Si8CGe7 (C2)

The starting structure is that of SiGe (F-43m), with 1/8 of the Ge replaced by C in one ordered arrangement.

The geometry is from r2SCAN (VASP, 520 eV cutoff) under symmetry constraints. Single-point runs followed with the hybrid HSE06@PBE (GPAW). Values from PBEsol (GPAW) follow a separate relaxation.

Computing times, on virtual CPUs of a shared Intel Xeon server
Method | k-points | One run
r2SCAN (VASP) | 5×5×3 | not given
r2SCAN (GPAW) | 5×5×3 | 9.8 min on 8 CPUs
PBEsol (GPAW) | 5×5×3 | 4.1 min on 4 CPUs
GLLB-SC (GPAW) | 5×5×3 | 4.2 min on 4 CPUs
HSE06@PBE (GPAW) | 3×3×2 | 3.5 min on 2 CPUs
One run is the wall time to compute the 16-atom cell from scratch, at fixed geometry with those k-points, plus any analysis of its bands, orbitals and charges, which differs between methods.

The formation energy's elemental references include diamond-cubic C.

Property | Method and value
Band gap (eV) | r2SCAN gives 0.60, HSE06@PBE gives 0.92, PBEsol gives 0.27
Formation energy (eV/atom) | r2SCAN gives 0.075, PBEsol gives 0.083
Volume per atom (Å³) | r2SCAN gives 19.51, PBEsol gives 19.61
Harmonic-mean electron mass (m_e) | r2SCAN gives 0.283

In r2SCAN the gap is indirect; the valence edge is mainly Ge p and Si p; the conduction edge is mainly Ge s and Si p. The tight-binding model GFN1-xTB disagrees on the volume per atom, giving 21.12 Å³.

At 0 K, the machine-learned potential PET-MAD-S 1.6 finds no imaginary vibration in a supercell of 64 atoms. In r2SCAN it is unstable against its elements.

data_Si8CGe7
_symmetry_space_group_name_H-M 'C2'
_symmetry_Int_Tables_number 5
_cell_length_a 12.017
_cell_length_b 5.386
_cell_length_c 10.78
_cell_angle_alpha 90
_cell_angle_beta 116.49
_cell_angle_gamma 90
loop_
_atom_site_label
_atom_site_fract_x
_atom_site_fract_y
_atom_site_fract_z
C1 0 0.6294 0
Si1 0.3715 0.371 0.3063
Si2 0.1285 0.3628 0.4396
Si3 0.1083 0.8417 0.1564
Si4 0.3913 0.9228 0.0522
Ge1 0 0.6214 0.5
Ge2 0.001 0.126 0.7628
Ge3 0.2425 0.1269 0.1127
Ge4 0.2579 0.1234 0.6366